Y4GaSi3 (Cm)

This crystal was built from YSi (Cmcm) by replacing 25% of the Si by Ge in an ordered pattern, then replacing Ge by Ga.

We optimised the atoms and lattice with plane-wave r2SCAN in our DFT code, keeping the symmetry. For comparison we relaxed it with the hybrid HSE06 (our DFT code), PBEsol (our DFT code) and the machine-learned potential MACE-MPA-0.

Computing times, on virtual CPUs of a shared AMD EPYC server
Method | k-points | One run
r2SCAN (our DFT code) | 8×7×7 | 3.4 min on 1 CPU
PBEsol (our DFT code) | 8×7×7 | 94 s on 1 CPU
r2SCAN+rVV10 (VASP) | 8×7×7 | not given
MS1 (VASP) | 8×7×7 | not given
HSE06 (our DFT code) | 7×6×6 | 98 s on 6 CPUs
MACE-MPA-0 | n/a | under 1 s on 1 CPU
One run is the wall time to compute the 8-atom cell from scratch, at fixed geometry with those k-points, plus any analysis of its bands, orbitals and charges, which differs between methods.

HSE06 tends to make a metal's bands too wide and its moments too large, so a GGA is often nearer to measurement. The density of states is a broadened average over interpolated bands, and can be 20% or more from the value at the Fermi level itself.

Monoclinic, Cm (No. 8), with a = 8.607 Å, b = 7.785 Å, c = 5.735 Å, β = 112.0°
Ga 2a (0.413, 0, 0.154)
Si 2a (0.912, 0, 0.147), 4b (0.337, 0.251, 0.849)
Y 2a (0.557, 0, 0.722), 2a (0.053, 0, 0.717), 4b (0.195, 0.250, 0.281)

At 0 K, r2SCAN finds no imaginary vibration at the zone centre.

Property | r2SCAN | HSE06 | PBEsol | MACE-MPA-0
Formation energy (eV/atom) | −0.900 | −0.911 | −0.884 | −0.822
Volume per atom (Å³) | 22.26 | 22.16 | 21.58 | 22.28
Bulk modulus (GPa) | n/a | n/a | 90 | 75
Density of states at E_F (states/eV per atom) | 0.55 | 0.45 | 0.61 | n/a
Shear modulus (GPa) | n/a | n/a | 65 | 57
Debye temperature from elasticity (K) | n/a | n/a | 432 | 403
Highest phonon at Γ (cm⁻¹) | 327 | 332 | 337 | 274

It has no band gap in r2SCAN, and the states at the Fermi level are mainly Y d. It has none in HSE06 either.